Relaxed structures: WTiO4

Hydrostatic pressure was applied to WTiO4. The atoms and the lattice relaxed at each pressure.

WTiO4 (Cmmm), at 2.5 GPa, relaxed in PBEsol (VASP):
{"group": "Cmmm", "cell": {"a": 6.611, "b": 6.836, "c": 2.831}, "sites": [["O", "4g", 0.2048, 0, 0], ["O", "4j", 0, 0.2903, 0.5], ["Ti", "2d", 0, 0, 0.5], ["W", "2b", 0, 0.5, 0]]}

WTiO4 (Cmmm), at 5 GPa, relaxed in PBEsol (VASP):
{"group": "Cmmm", "cell": {"a": 6.593, "b": 6.813, "c": 2.822}, "sites": [["O", "4g", 0.2048, 0, 0], ["O", "4j", 0, 0.2898, 0.5], ["Ti", "2d", 0, 0, 0.5], ["W", "2b", 0, 0.5, 0]]}

WTiO4 (Cmmm), at 7.5 GPa, relaxed in PBEsol (VASP):
{"group": "Cmmm", "cell": {"a": 6.576, "b": 6.792, "c": 2.814}, "sites": [["O", "4g", 0.2048, 0, 0], ["O", "4j", 0, 0.2893, 0.5], ["Ti", "2d", 0, 0, 0.5], ["W", "2b", 0, 0.5, 0]]}
